Relaxed structures from a DFT study of Re on Ti's site in TiO2 (I41/amd)

They can include metastable forms and reference structures, such as a clean host or a free molecule. Learned potentials proposed many of the starting structures, and made any amorphous part.

A periodic cell (O48ReTi23, charge +3), relaxed in r2SCAN:
72
Lattice="0 0 9.58 -7.5551 7.5551 0 -9.4438 -1.8888 4.79" pbc="T T T"
Ti -3.873 2.851 1.168
Ti -7.541 6.521 1.227
O -5.678 2.845 1.59
O -9.432 6.646 1.604
O -7.557 2.781 3.18
O -3.761 2.829 3.155
O -11.317 6.598 3.185
O -7.551 6.563 3.187
Ti -9.464 2.913 3.505
Ti -5.646 -0.955 3.597
Ti -5.691 2.825 3.616
Ti -9.439 6.631 3.57
O -5.619 0.94 3.996
O -1.839 0.947 4.002
O -13.214 4.719 3.997
O -9.44 4.705 4.03
O -5.658 4.705 4.001
O -9.444 0.946 4.063
O -9.446 -0.873 5.617
O -5.684 -0.94 5.584
O -13.21 2.832 5.584
O -9.438 2.767 5.624
O -5.703 2.82 5.581
O -9.455 6.624 5.592
Ti -5.574 0.929 5.96
Re -9.444 0.95 5.986
Ti -1.871 0.965 5.99
Ti -13.222 4.723 5.987
Ti -5.68 4.708 5.988
Ti -9.461 4.821 6.016
O -7.626 0.934 6.349
O -11.264 0.949 6.358
O -3.768 0.947 6.381
O -15.115 4.748 6.391
O -11.331 4.706 6.39
O -7.569 4.705 6.397
O -9.44 0.939 7.911
O -5.68 0.942 7.946
O -1.882 0.974 7.974
O -13.219 4.713 7.976
O -5.677 4.723 7.978
O -9.445 4.755 7.978
Ti -3.757 0.948 8.404
Ti -15.1 4.699 8.379
Ti -11.341 4.738 8.381
Ti -7.559 4.698 8.364
Ti -7.475 0.921 8.469
Ti -11.415 0.957 8.464
O -7.575 -0.951 8.788
O -11.3 2.832 8.791
O -7.589 2.826 8.791
O -3.806 2.833 8.788
O -11.334 6.621 8.787
O -7.552 6.623 8.818
O -7.55 0.937 10.374
O -11.355 0.952 10.375
O -3.76 0.959 10.37
O -15.117 4.712 10.375
O -11.34 4.734 10.373
O -7.555 4.714 10.385
Ti -7.507 -0.996 10.78
Ti -7.571 2.816 10.777
Ti -11.381 2.881 10.774
Ti -11.321 6.624 10.776
O -9.437 -0.955 11.183
O -5.658 -0.937 11.183
O -13.234 2.838 11.182
O -9.453 2.864 11.18
O -7.549 -0.923 12.769
O -11.332 2.8 12.768
Ti -9.426 -1.028 13.092
Ti -13.239 2.842 13.174

A periodic cell (O48ReTi23, charge +1, atomic moments summing to 1.9 μB), relaxed in r2SCAN:
72
Lattice="0 0 9.58 -7.5551 7.5551 0 -9.4438 -1.8888 4.79" pbc="T T T"
Ti -3.808 2.842 1.166
Ti -7.549 6.59 1.2
O -5.682 2.844 1.601
O -9.44 6.62 1.605
O -7.567 2.82 3.179
O -3.809 2.831 3.196
O -11.325 6.602 3.183
O -7.556 6.597 3.183
Ti -9.465 2.833 3.54
Ti -5.65 -0.953 3.592
Ti -5.71 2.839 3.6
Ti -9.439 6.603 3.585
O -9.446 0.945 4.007
O -5.658 0.946 3.998
O -1.871 0.937 3.999
O -13.216 4.722 3.992
O -9.446 4.694 4.012
O -5.678 4.727 3.995
O -9.438 -0.912 5.61
O -5.65 -0.949 5.574
O -13.246 2.837 5.574
O -9.442 2.797 5.611
O -5.667 2.839 5.575
O -9.447 6.6 5.582
Ti -5.636 0.94 5.958
Ti -1.89 0.94 5.985
Ti -13.222 4.722 5.984
Ti -9.452 4.742 5.989
Ti -5.68 4.719 5.983
Re -9.445 0.943 6.071
O -11.389 0.946 6.407
O -7.496 0.945 6.409
O -3.762 0.939 6.397
O -15.109 4.74 6.394
O -11.333 4.71 6.392
O -7.558 4.728 6.394
O -9.447 0.939 7.956
O -5.635 0.943 7.989
O -1.878 0.946 7.973
O -13.22 4.715 7.977
O -9.443 4.722 7.97
O -5.675 4.721 7.975
Ti -11.449 0.945 8.428
Ti -7.438 0.941 8.425
Ti -3.734 0.936 8.394
Ti -15.105 4.718 8.377
Ti -11.335 4.721 8.378
Ti -7.558 4.727 8.375
O -7.555 -0.938 8.785
O -11.319 2.826 8.787
O -7.561 2.841 8.787
O -3.775 2.833 8.788
O -11.312 6.605 8.783
O -7.548 6.637 8.803
O -11.362 0.94 10.374
O -7.543 0.947 10.372
O -3.788 0.938 10.367
O -15.114 4.725 10.367
O -11.338 4.719 10.367
O -7.566 4.731 10.373
Ti -7.525 -0.965 10.775
Ti -7.552 2.836 10.768
Ti -11.361 2.853 10.775
Ti -11.321 6.617 10.772
O -9.435 -0.932 11.188
O -5.657 -0.944 11.177
O -13.232 2.844 11.177
O -9.452 2.832 11.186
O -7.54 -0.945 12.76
O -11.348 2.823 12.757
Ti -9.419 -0.946 13.125
Ti -13.235 2.84 13.169

A periodic cell (O48ReTi23, charge -1), relaxed in r2SCAN:
72
Lattice="0 0 9.58 -7.5551 7.5551 0 -9.4438 -1.8888 4.79" pbc="T T T"
Ti -3.768 2.843 1.18
Ti -7.55 6.588 1.198
O -5.695 2.836 1.586
O -9.437 6.622 1.614
O -7.57 2.779 3.174
O -3.858 2.871 3.194
O -11.32 6.556 3.185
O -7.564 6.592 3.194
Ti -5.65 -0.937 3.595
Ti -9.442 2.767 3.582
Ti -5.727 2.822 3.602
Ti -9.43 6.566 3.609
O -5.586 0.942 3.969
O -1.938 0.914 4.025
O -13.234 4.718 3.998
O -9.439 4.66 4.036
O -5.709 4.732 3.997
O -9.46 0.933 4.094
O -5.598 -0.964 5.57
O -13.225 2.833 5.579
O -5.6 2.857 5.574
O -9.397 6.574 5.593
O -9.381 -0.924 5.69
O -9.378 2.773 5.693
Ti -5.596 0.95 5.991
Ti -1.86 0.903 6.018
Ti -13.216 4.728 5.989
Ti -9.44 4.691 6.007
Ti -5.667 4.74 5.972
Re -9.403 0.922 6.244
O -7.41 0.939 6.169
O -3.698 0.9 6.412
O -15.097 4.704 6.394
O -11.322 4.68 6.41
O -7.529 4.726 6.403
O -11.402 0.933 6.464
O -1.851 0.92 8.004
O -5.62 0.952 7.958
O -13.216 4.738 7.988
O -9.436 4.722 7.991
O -5.661 4.707 7.988
Ti -7.619 0.927 8.134
O -9.601 0.96 8.137
Ti -3.772 0.928 8.392
Ti -15.105 4.729 8.374
Ti -11.33 4.707 8.391
Ti -7.541 4.708 8.386
Ti -11.519 0.916 8.495
O -7.594 -0.923 8.706
O -7.577 2.823 8.721
O -11.39 2.835 8.824
O -3.754 2.829 8.791
O -11.318 6.598 8.794
O -7.517 6.646 8.82
O -7.538 0.937 10.315
O -15.101 4.753 10.344
O -11.392 0.93 10.423
O -3.782 0.931 10.378
O -11.291 4.718 10.387
O -7.579 4.701 10.356
Ti -7.517 -0.892 10.734
Ti -7.53 2.768 10.716
Ti -11.339 2.857 10.802
Ti -11.312 6.621 10.784
O -9.41 -0.909 11.213
O -5.651 -0.945 11.167
O -9.448 2.779 11.211
O -13.217 2.882 11.196
O -7.524 -0.901 12.748
O -11.337 2.823 12.787
Ti -9.41 -0.923 13.168
Ti -13.226 2.84 13.181

A periodic cell (O48ReTi23, atomic moments summing to 2.9 μB), relaxed in r2SCAN:
72
Lattice="0 0 9.58 -7.5551 7.5551 0 -9.4438 -1.8888 4.79" pbc="T T T"
Ti -3.79 2.841 1.183
Ti -7.557 6.597 1.211
O -5.677 2.833 1.606
O -9.452 6.604 1.61
O -7.554 2.84 3.186
O -3.782 2.838 3.187
O -11.336 6.608 3.186
O -7.557 6.605 3.19
Ti -5.659 -0.95 3.596
Ti -5.671 2.836 3.595
Ti -9.446 2.859 3.561
Ti -9.443 6.615 3.591
O -9.441 0.945 3.963
O -5.659 0.946 3.996
O -1.903 0.943 3.999
O -13.217 4.721 3.994
O -9.452 4.724 3.996
O -5.665 4.725 3.999
O -9.444 -0.994 5.595
O -5.661 -0.95 5.575
O -13.236 2.839 5.576
O -5.657 2.842 5.578
O -9.444 2.879 5.597
O -9.435 6.62 5.579
Re -9.443 0.943 5.987
Ti -5.653 0.946 5.972
Ti -1.896 0.939 5.989
Ti -13.225 4.724 5.987
Ti -9.453 4.734 6.001
Ti -5.675 4.718 5.989
O -11.38 0.943 6.378
O -7.505 0.946 6.38
O -3.766 0.943 6.397
O -15.106 4.715 6.401
O -11.338 4.738 6.401
O -7.548 4.736 6.399
O -9.445 0.943 8.016
O -5.661 0.939 7.979
O -1.89 0.935 7.977
O -13.221 4.717 7.979
O -9.444 4.718 7.979
O -5.664 4.715 7.978
Ti -11.358 0.946 8.412
Ti -7.524 0.935 8.411
Ti -3.767 0.937 8.388
Ti -15.105 4.716 8.379
Ti -11.334 4.722 8.383
Ti -7.551 4.71 8.377
O -7.54 -0.953 8.79
O -11.338 2.84 8.792
O -7.541 2.833 8.787
O -3.776 2.832 8.787
O -11.326 6.608 8.787
O -7.548 6.607 8.785
O -11.34 0.947 10.368
O -7.559 0.941 10.367
O -3.794 0.936 10.368
O -15.113 4.721 10.374
O -11.341 4.723 10.374
O -7.562 4.711 10.368
Ti -7.54 -0.961 10.778
Ti -11.348 2.849 10.778
Ti -7.549 2.838 10.774
Ti -11.33 6.619 10.778
O -9.44 -0.939 11.187
O -5.666 -0.942 11.182
O -13.222 2.841 11.182
O -9.446 2.84 11.187
O -7.547 -0.957 12.763
O -11.34 2.834 12.763
Ti -9.436 -0.975 13.142
Ti -13.222 2.835 13.173

A periodic cell (O48ReTi23, charge +2, atomic moments summing to 1 μB), relaxed in r2SCAN:
72
Lattice="0 0 9.58 -7.5551 7.5551 0 -9.4438 -1.8888 4.79" pbc="T T T"
Ti -3.828 2.84 1.152
Ti -7.54 6.542 1.209
O -5.674 2.841 1.593
O -9.426 6.641 1.606
O -7.558 2.817 3.18
O -3.789 2.829 3.174
O -11.314 6.584 3.18
O -7.549 6.573 3.194
Ti -9.463 2.83 3.511
Ti -5.641 -0.954 3.592
Ti -5.701 2.838 3.602
Ti -9.434 6.604 3.577
O -9.439 0.948 4.006
O -5.637 0.943 3.994
O -1.86 0.936 4.001
O -13.211 4.722 3.996
O -9.437 4.679 4.046
O -5.657 4.72 3.998
O -5.648 -0.947 5.577
O -13.236 2.833 5.577
O -5.682 2.826 5.575
O -9.439 6.609 5.594
O -9.442 -0.853 5.652
O -9.434 2.734 5.657
Ti -5.606 0.933 5.948
Ti -1.884 0.965 5.985
Ti -13.215 4.721 5.986
Ti -5.674 4.713 5.983
Ti -9.445 4.802 6
Re -9.441 0.948 6.077
O -11.341 0.945 6.386
O -7.533 0.932 6.39
O -3.759 0.94 6.39
O -11.319 4.69 6.388
O -7.561 4.703 6.398
O -15.11 4.761 6.391
O -9.439 0.937 7.96
O -5.648 0.943 7.969
O -1.878 0.952 7.973
O -13.215 4.713 7.97
O -9.438 4.747 7.984
O -5.675 4.735 7.973
Ti -11.44 0.946 8.433
Ti -7.44 0.936 8.441
Ti -3.736 0.939 8.393
Ti -15.102 4.715 8.376
Ti -11.331 4.723 8.376
Ti -7.558 4.728 8.372
O -7.551 -0.942 8.789
O -11.311 2.827 8.788
O -7.561 2.841 8.792
O -3.786 2.835 8.78
O -11.32 6.61 8.784
O -7.545 6.652 8.833
O -11.36 0.942 10.373
O -7.537 0.942 10.376
O -3.768 0.946 10.367
O -15.121 4.718 10.373
O -11.328 4.723 10.37
O -7.558 4.725 10.384
Ti -7.509 -0.982 10.777
Ti -7.547 2.816 10.768
Ti -11.368 2.866 10.769
Ti -11.316 6.62 10.768
O -9.43 -0.927 11.191
O -5.648 -0.939 11.177
O -13.23 2.838 11.174
O -9.447 2.831 11.184
O -7.537 -0.949 12.764
O -11.342 2.826 12.758
Ti -9.415 -0.939 13.104
Ti -13.237 2.844 13.169

A periodic cell (O96ReTi47, charge +3), relaxed in r2SCAN:
144
Lattice="0 -7.5551 9.58 0 7.5551 9.58 -11.3326 -7.5551 0" pbc="T T T"
O -3.761 -2.83 0.792
Ti -7.45 -4.726 1.171
O -5.654 -4.722 1.59
O -1.878 -0.914 1.6
O -7.569 -4.722 3.16
O -3.779 -4.723 3.179
O 0.001 -0.978 3.185
O -3.774 -0.941 3.182
Ti -9.436 -8.501 3.588
Ti -5.634 -4.725 3.616
Ti -1.896 -0.95 3.59
Ti -9.363 -4.723 3.694
O -9.482 -6.606 3.998
O -5.674 -6.61 3.995
O -5.672 -2.836 3.995
O -1.899 -2.838 4
O -1.848 0.945 3.999
O -9.433 -8.501 5.581
O -9.415 -4.722 5.592
O -5.671 -4.724 5.574
O -1.88 -4.726 5.581
O -1.901 -0.951 5.583
O -5.667 -0.946 5.574
O -1.918 2.831 5.591
Ti -9.405 -10.393 5.978
Ti -9.435 -6.642 6.003
Ti -5.678 -6.62 5.985
Ti -9.435 -2.799 5.999
Ti -5.679 -2.827 5.984
Ti -1.926 -2.845 5.975
Ti -5.654 0.935 5.984
Ti -1.898 0.909 5.999
O -7.558 -6.616 6.396
O -3.784 -6.613 6.394
O -7.557 -2.832 6.395
O -3.784 -2.835 6.395
O 0 -2.801 6.38
O -3.776 0.941 6.396
O -0.001 0.95 6.398
O 0.001 4.713 6.398
O -9.446 -10.428 7.972
O -9.449 -6.627 7.977
O -5.669 -6.615 7.977
O -1.887 -6.573 7.973
O -1.885 -2.873 7.975
O -9.448 -2.818 7.977
O -5.669 -2.831 7.977
O -5.664 0.94 7.977
O -1.885 0.928 7.977
O -1.883 4.737 7.977
Ti -0.003 -2.757 8.274
Ti -7.546 -10.388 8.383
Ti -7.548 -6.618 8.388
Ti -3.787 -6.613 8.383
Ti -7.549 -2.833 8.388
Ti -3.789 -2.828 8.383
Ti -7.544 0.938 8.383
Ti -3.784 0.943 8.388
Ti -0.001 0.963 8.355
Ti 0.001 4.703 8.355
O -7.558 -8.509 8.79
O -3.774 -8.492 8.789
O -7.566 -4.725 8.788
O -3.809 -4.721 8.79
O 0 -4.722 8.848
O 0 -0.961 8.813
O -7.558 -0.941 8.789
O -3.775 -0.949 8.79
O -3.766 2.835 8.788
O 0 2.832 8.796
O 0 6.626 8.812
O -11.331 -10.465 10.406
O -7.584 -10.401 10.377
O -7.571 -6.616 10.372
O -3.75 -6.601 10.376
O -0.001 -6.536 10.402
O -7.571 -2.834 10.372
O -3.751 -2.843 10.377
O -3.762 0.943 10.372
O 0 0.948 10.38
O -7.581 0.952 10.377
O 0 4.717 10.379
Ti -7.553 -8.506 10.775
Ti -3.78 -8.495 10.775
Ti -7.59 -4.727 10.761
Ti -3.88 -4.72 10.751
Re 0.001 -4.722 10.777
Ti -11.331 -1.03 10.806
Ti -7.551 -0.947 10.774
Ti -3.78 -0.944 10.774
Ti -0.001 -0.859 10.806
Ti -3.741 2.836 10.761
Ti 0.001 2.833 10.797
O -9.521 -12.281 11.148
O -1.81 -4.723 11.15
O -9.454 -8.531 11.18
O -5.666 -8.501 11.176
O -9.452 -4.723 11.186
O -5.678 -4.724 11.17
O -1.878 -0.978 11.178
O -9.454 -0.913 11.178
O -5.666 -0.946 11.175
O -1.88 2.832 11.186
O -11.331 -12.278 12.704
O -3.763 -4.723 12.74
O -7.558 -8.504 12.762
O -7.553 -4.722 12.759
O -7.558 -0.942 12.761
O -3.774 -0.948 12.761
O 0 -0.912 12.764
O 0 2.833 12.766
Ti -9.437 -8.495 13.17
Ti -5.666 -8.5 13.167
Ti -9.443 -4.719 13.179
Ti -5.698 -4.721 13.196
Ti -5.666 -0.946 13.168
Ti -1.896 -0.945 13.169
Ti -1.889 2.828 13.18
Ti -1.969 -4.723 13.272
O -9.484 -10.39 13.579
O -9.432 -6.607 13.579
O -5.66 -6.61 13.575
O -9.432 -2.832 13.577
O -5.658 -2.836 13.575
O -1.848 -2.84 13.578
O -1.898 0.942 13.578
O -9.433 -8.495 15.163
O -9.454 -4.72 15.161
O -5.663 -4.723 15.154
O -5.666 -0.946 15.154
O -1.901 -0.945 15.16
Ti -9.407 -6.601 15.556
Ti -5.654 -2.827 15.565
Ti -1.896 -2.805 15.582
Ti -1.926 0.946 15.557
O -7.549 -6.612 15.975
O -7.548 -2.833 15.974
O -3.775 -2.831 15.975
O 0 0.911 15.96
O -9.447 -6.571 17.555
O -5.663 -2.83 17.556
Ti -11.331 -6.688 17.855
Ti -3.785 -2.827 17.968
O -7.523 -4.724 18.37

A periodic cell (O96ReTi47, charge +1, atomic moments summing to 1.9 μB), relaxed in r2SCAN:
144
Lattice="0 -7.5551 9.58 0 7.5551 9.58 -11.3326 -7.5551 0" pbc="T T T"
O -3.77 -2.831 0.785
Ti -7.511 -4.724 1.167
O -5.645 -4.721 1.605
O -1.889 -0.933 1.599
O -11.331 -8.499 3.178
O -7.515 -4.723 3.195
O -3.758 -4.723 3.181
O -3.775 -0.936 3.182
Ti -9.44 -8.5 3.586
Ti -9.318 -4.723 3.635
Ti -5.614 -4.723 3.601
Ti -1.891 -0.946 3.585
O -9.456 -6.605 3.995
O -5.651 -6.612 3.996
O -5.65 -2.834 3.995
O -1.884 -2.834 3.992
O -1.874 0.947 3.996
O -9.444 -8.497 5.576
O -9.427 -4.722 5.59
O -5.661 -4.723 5.578
O -1.892 -4.726 5.575
O -5.667 -0.945 5.575
O -1.892 -0.946 5.576
O -1.909 2.832 5.59
Ti -9.426 -10.385 5.979
Ti -9.445 -6.62 5.993
Ti -5.673 -6.615 5.983
Ti -9.444 -2.821 5.989
Ti -5.673 -2.83 5.981
Ti -1.91 -2.837 5.976
Ti -5.66 0.94 5.981
Ti -1.89 0.931 5.989
O -7.558 -6.614 6.39
O -3.782 -6.614 6.386
O -7.558 -2.832 6.39
O -3.783 -2.831 6.385
O -0.002 -2.835 6.385
O -3.776 0.942 6.39
O -0.002 0.946 6.396
O 0.001 4.719 6.395
O -9.438 -10.392 7.965
O -9.449 -6.623 7.974
O -5.67 -6.612 7.97
O -1.895 -6.608 7.965
O -9.448 -2.823 7.974
O -5.67 -2.833 7.969
O -1.896 -2.838 7.964
O -5.662 0.944 7.97
O -1.885 0.933 7.974
O -1.884 4.732 7.974
Ti -0.003 -2.833 8.323
Ti -7.55 -10.384 8.376
Ti -7.553 -6.616 8.381
Ti -3.783 -6.616 8.376
Ti -7.554 -2.834 8.38
Ti -3.786 -2.825 8.375
Ti -7.547 0.935 8.376
Ti -3.779 0.944 8.38
Ti 0 0.939 8.377
Ti 0 4.726 8.376
O -7.555 -8.501 8.782
O -3.777 -8.499 8.782
O -7.565 -4.724 8.78
O -3.788 -4.721 8.782
O -0.001 -4.723 8.787
O -0.001 -0.968 8.801
O -7.554 -0.947 8.782
O -3.778 -0.943 8.782
O -3.768 2.835 8.781
O 0 2.832 8.788
O 0 6.632 8.801
O -11.331 -14.127 10.39
O -7.538 -10.388 10.36
O -7.562 -6.614 10.365
O -3.795 -6.612 10.36
O -0.001 -2.873 10.391
O -7.561 -2.836 10.364
O -3.796 -2.83 10.359
O -7.537 0.94 10.36
O -3.771 0.946 10.365
O -0.001 0.938 10.372
O 0 4.727 10.371
Ti -3.821 -4.721 10.746
Ti -7.551 -8.504 10.772
Ti -3.78 -8.496 10.772
Ti -7.568 -4.727 10.761
Ti -11.331 -0.971 10.778
Ti -7.55 -0.947 10.771
Ti -3.781 -0.943 10.771
Ti -0.001 -0.92 10.779
Ti -3.763 2.836 10.761
Ti 0 2.832 10.768
Re 0 -4.722 10.852
O -9.387 -12.278 11.198
O -9.442 -8.511 11.179
O -5.666 -8.5 11.181
O -9.452 -4.723 11.177
O -5.687 -4.724 11.184
O -1.945 -4.724 11.197
O -1.89 -0.956 11.179
O -9.442 -0.934 11.178
O -5.666 -0.945 11.181
O -1.88 2.832 11.178
O 0 -4.722 12.734
O -7.556 -8.509 12.762
O -7.574 -4.722 12.761
O -3.816 -4.722 12.775
O -3.776 -0.953 12.762
O -7.556 -0.936 12.761
O 0 -0.946 12.758
O 0.001 2.833 12.759
Ti -9.44 -8.498 13.165
Ti -5.666 -8.5 13.166
Ti -9.455 -4.721 13.171
Ti -5.717 -4.721 13.181
Ti -2.014 -4.722 13.216
Ti -5.666 -0.945 13.167
Ti -1.892 -0.945 13.167
Ti -1.877 2.831 13.171
O -9.456 -10.391 13.576
O -9.446 -6.611 13.572
O -5.68 -6.611 13.575
O -9.446 -2.831 13.572
O -5.68 -2.833 13.576
O -1.875 -2.84 13.575
O -1.884 0.941 13.572
O -9.443 -8.499 15.156
O -9.442 -4.72 15.155
O -5.673 -4.722 15.158
O -5.667 -0.945 15.155
O -1.89 -0.948 15.157
Ti -9.424 -6.608 15.556
Ti -5.66 -2.83 15.563
Ti -1.888 -2.825 15.573
Ti -1.906 0.94 15.559
O -11.331 -6.609 15.965
O -7.55 -6.614 15.966
O -7.551 -2.831 15.966
O -3.775 -2.831 15.971
O -9.437 -6.608 17.545
O -5.663 -2.834 17.55
Ti -11.329 -6.612 17.904
Ti -3.78 -2.829 17.961
O -7.544 -4.724 18.362

A periodic cell (O96ReTi47, atomic moments summing to 2.9 μB), relaxed in r2SCAN:
144
Lattice="0 -7.5551 9.58 0 7.5551 9.58 -11.3326 -7.5551 0" pbc="T T T"
O -3.778 -2.832 0.787
Ti -7.532 -4.724 1.183
O -5.651 -4.72 1.611
O -1.895 -0.954 1.61
O -7.545 -4.722 3.188
O -3.77 -4.722 3.19
O -3.78 -0.945 3.187
O 0 -0.946 3.19
Ti -9.44 -8.499 3.591
Ti -9.412 -4.72 3.617
Ti -5.655 -4.722 3.596
Ti -5.666 -0.944 3.592
Ti -1.893 -0.949 3.591
O -9.434 -6.61 3.997
O -5.662 -6.61 4
O -5.662 -2.833 4
O -1.89 -2.836 4.002
O -1.897 0.939 3.998
O -9.444 -8.498 5.582
O -9.439 -4.719 5.58
O -5.667 -4.721 5.583
O -1.887 -4.724 5.585
O -5.668 -0.944 5.582
O -1.891 -0.949 5.582
O -1.895 2.83 5.58
Ti -9.436 -10.386 5.987
Ti -9.443 -6.615 5.987
Ti -5.669 -6.611 5.986
Ti -9.443 -2.823 5.987
Ti -5.669 -2.832 5.986
Ti -1.897 -2.837 5.987
Ti -5.665 0.944 5.986
Ti -1.891 0.935 5.987
O -7.556 -6.61 6.392
O -3.78 -6.609 6.392
O -7.556 -2.831 6.392
O -3.78 -2.832 6.393
O 0 -2.827 6.392
O -3.778 0.945 6.392
O -0.001 0.946 6.385
O 0 4.721 6.386
O -9.44 -10.381 7.974
O -9.444 -6.612 7.97
O -5.667 -6.612 7.973
O -1.892 -6.619 7.973
O -9.444 -2.834 7.971
O -5.668 -2.833 7.974
O -1.892 -2.827 7.974
O -5.665 0.943 7.974
O -1.889 0.945 7.97
O -1.889 4.72 7.97
Ti -7.551 -10.387 8.383
Ti -7.555 -6.612 8.382
Ti -3.781 -6.612 8.382
Ti -7.555 -2.837 8.382
Ti -3.781 -2.827 8.383
Ti 0.001 -2.805 8.353
Ti -7.551 0.938 8.383
Ti -3.777 0.948 8.382
Ti 0 0.95 8.373
Ti 0.001 4.715 8.374
O -7.554 -8.499 8.785
O -3.776 -8.501 8.785
O -11.331 -4.722 8.777
O -7.556 -4.724 8.787
O -3.779 -4.72 8.783
O 0.001 -4.721 8.757
O -7.554 -0.95 8.785
O -3.776 -0.939 8.785
O -0.001 -0.938 8.783
O -3.774 2.835 8.787
O 0 6.604 8.783
O -7.544 -10.384 10.365
O 0 -6.652 10.379
O -7.556 -6.611 10.367
O -3.792 -6.614 10.364
O -7.557 -2.837 10.367
O -3.791 -2.825 10.366
O 0 -2.791 10.38
O -7.543 0.937 10.365
O -3.779 0.949 10.368
O -0.001 0.956 10.358
O -0.001 4.711 10.359
Ti -7.554 -8.5 10.777
Ti -3.78 -8.498 10.776
Ti -7.562 -4.725 10.776
Ti -3.801 -4.719 10.764
Re 0 -4.722 10.776
Ti -7.553 -0.948 10.776
Ti -3.78 -0.94 10.776
Ti -0.001 -0.923 10.789
Ti -3.771 2.837 10.776
Ti 0 2.833 10.775
Ti 0 6.589 10.789
O -9.401 -12.277 11.174
O -9.438 -8.487 11.19
O -5.667 -8.498 11.187
O -9.447 -4.721 11.188
O -5.682 -4.722 11.191
O -1.932 -4.722 11.172
O -9.438 -0.956 11.19
O -5.667 -0.944 11.186
O -1.895 -0.932 11.189
O -1.886 2.834 11.188
O -7.552 -8.5 12.768
O -7.562 -4.722 12.769
O -3.787 -4.721 12.767
O 0 -4.722 12.793
O -7.553 -0.944 12.767
O -3.78 -0.945 12.767
O 0 -0.943 12.77
O 0.001 2.832 12.767
Ti -9.44 -8.496 13.172
Ti -9.447 -4.72 13.175
Ti -5.676 -4.721 13.176
Ti -1.918 -4.725 13.197
Ti -5.666 -0.944 13.172
Ti -1.893 -0.945 13.171
Ti -1.885 2.83 13.174
O -9.434 -10.383 13.579
O -9.44 -6.608 13.583
O -5.668 -6.61 13.58
O -9.44 -2.831 13.582
O -5.669 -2.833 13.58
O -1.896 -2.833 13.578
O -1.89 0.943 13.581
O -9.444 -8.494 15.163
O -9.448 -4.719 15.165
O -5.668 -4.722 15.163
O -5.668 -0.944 15.162
O -1.892 -0.945 15.162
Ti -9.436 -6.606 15.567
Ti -5.665 -2.832 15.566
Ti -1.89 -2.829 15.567
Ti -1.897 0.942 15.567
O -7.553 -6.609 15.972
O -7.553 -2.833 15.972
O -3.777 -2.832 15.972
O -0.001 0.94 15.972
O -9.441 -6.619 17.555
O -5.665 -2.833 17.554
Ti 0.001 0.915 17.934
Ti -3.777 -2.831 17.962
O -7.552 -4.724 18.363
